Orthorhombic Fe2AsSb from first principles

Fe2AsSb was built from Co2AsSb (Cm; itself made from NiAs by substitution) by replacing Co by Fe.

Method
The geometry is from PBEsol (our DFT code, 420 eV cutoff) under symmetry constraints. Single-point runs followed with LAK (VASP). Values from the machine-learned potential PET-OMat-S follow a separate relaxation.

Computing times, on virtual CPUs of a shared Intel Xeon (Granite Rapids) server
Method | k-points | One run
PBEsol (our DFT code) | 6×6×6 | 86 s on 16 CPUs
LAK (VASP) | 6×6×6 | not given
PET-OMat-S | n/a | under 1 s on 1 CPU
One run is the wall time to compute the 12-atom cell from scratch, at fixed geometry with those k-points, plus any analysis of its bands, orbitals and charges, which differs between methods.

The density of states is a broadened average over interpolated bands, and can be 20% or more from the value at the Fermi level itself. The spins were started parallel, and another order may lie lower.

Structure
data_Fe2AsSb
_symmetry_space_group_name_H-M 'Amm2'
_symmetry_Int_Tables_number 38
_cell_length_a 4.975
_cell_length_b 11.344
_cell_length_c 6.375
_cell_angle_alpha 90
_cell_angle_beta 90
_cell_angle_gamma 90
loop_
_atom_site_label
_atom_site_fract_x
_atom_site_fract_y
_atom_site_fract_z
Fe1 0.2577 0 0.9554
Fe2 0.2568 0.3373 0.023
As1 0 0 0.6471
As2 0.5 0.323 0.3477
Sb1 0.5 0 0.3196
Sb2 0 0.1617 0.1675

Properties
Property | PBEsol | PET-OMat-S | LAK
Formation energy (eV/atom) | −0.095 | −0.038 | n/a
Spin moment per atom (μB) | 0.51 | n/a | 1.03
Volume per atom (Å³) | 14.99 | 15.83 | n/a
Bulk modulus (GPa) | n/a | 102 | n/a
Density of states within 0.4 eV of E_F (states/eV per atom) | 0.96 | n/a | 0.65

It has no band gap in PBEsol, and the states at the Fermi level are mainly Fe d.

Stability
At 0 K, PET-OMat-S finds no imaginary vibration in a supercell of 24 atoms.